Computed properties of BaLaSiGe (Cmc21)

This crystal was built from BaLaSi2 (Cmcm) by replacing 50% of the Si by Ge in an ordered pattern.

Method
Structure relaxed by r2SCAN in our DFT code. Relaxed separately: the hybrid HSE06 (our DFT code) and PBEsol (our DFT code).

Computing times, on virtual CPUs of a shared AMD EPYC server
Method | k-points | One run
r2SCAN (our DFT code) | 8×8×5 | 2.1 min on 1 CPU
r2SCAN (VASP) | 8×8×5 | not given
PBEsol (our DFT code) | 8×8×5 | 84 s on 1 CPU
TPSS (VASP) | 8×8×5 | not given
r2SCAN-L (VASP) | 8×8×5 | not given
HSE06 (our DFT code) | 7×7×4 | 94 s on 6 CPUs
One run is the wall time to compute the 8-atom cell from scratch, at fixed geometry with those k-points, plus any analysis of its bands, orbitals and charges, which differs between methods.

HSE06 tends to make a metal's bands too wide and its moments too large, so a GGA is often nearer to measurement. The density of states is a broadened average over interpolated bands, and can be 20% or more from the value at the Fermi level itself.

Structure
The crystal is orthorhombic (Cmc21). Its primitive cell in JSON:
{"lattice_angstrom": [[2.3428, -7.4613, 0.0], [2.3428, 7.4613, 0.0], [0.0, 0.0, 6.8048]], "species": ["Ge", "Ge", "Si", "Si", "Ba", "Ba", "La", "La"], "fractional": [[0.5812, 0.4188, 0.0636], [0.4188, 0.5812, 0.5636], [0.4211, 0.5789, 0.9348], [0.5789, 0.4211, 0.4348], [0.7766, 0.2234, 0.754], [0.2234, 0.7766, 0.254], [0.0455, 0.9545, 0.7477], [0.9545, 0.0455, 0.2477]]}

Properties
Property | Method and value
Formation energy (eV/atom) | r2SCAN gives −0.733, HSE06 gives −0.716, PBEsol gives −0.698
Volume per atom (Å³) | r2SCAN gives 29.74, HSE06 gives 29.57, PBEsol gives 28.37
Density of states within 0.4 eV of E_F (states/eV per atom) | r2SCAN gives 0.65, HSE06 gives 0.55, PBEsol gives 0.67

It has no band gap in r2SCAN. It has none in HSE06 either.

Stability
At 0 K, the machine-learned potential MACE-MPA-0 finds no imaginary vibration in a supercell of 64 atoms. Its r2SCAN energy of mixing from BaLaSi2 and BaLaGe2 in the Cmcm structure is +8 meV/atom.